Relaxed structures: SnGeSiO6

In SnGeSiO6, every Sn atom was replaced by Zr or W. Each began in the structure of SnGeSiO6, and the atoms and the lattice relaxed within its symmetry.

WGeSiO6 (P2), unstable to distortion according to a learned potential, relaxed in PBE (GPAW):
{"group": "P2", "cell": {"a": 5.468, "b": 5.531, "c": 5.788, "beta": 103.18}, "sites": [["Ge", "1b", 0, 0.6084, 0.5], ["O", "2e", 0.2395, 0.8341, 0.4553], ["O", "2e", 0.241, 0.5322, 0.9191], ["O", "2e", 0.4791, 0.1674, 0.2656], ["Si", "1d", 0.5, 0.9804, 0.5], ["W", "1c", 0.5, 0.3436, 0]]}
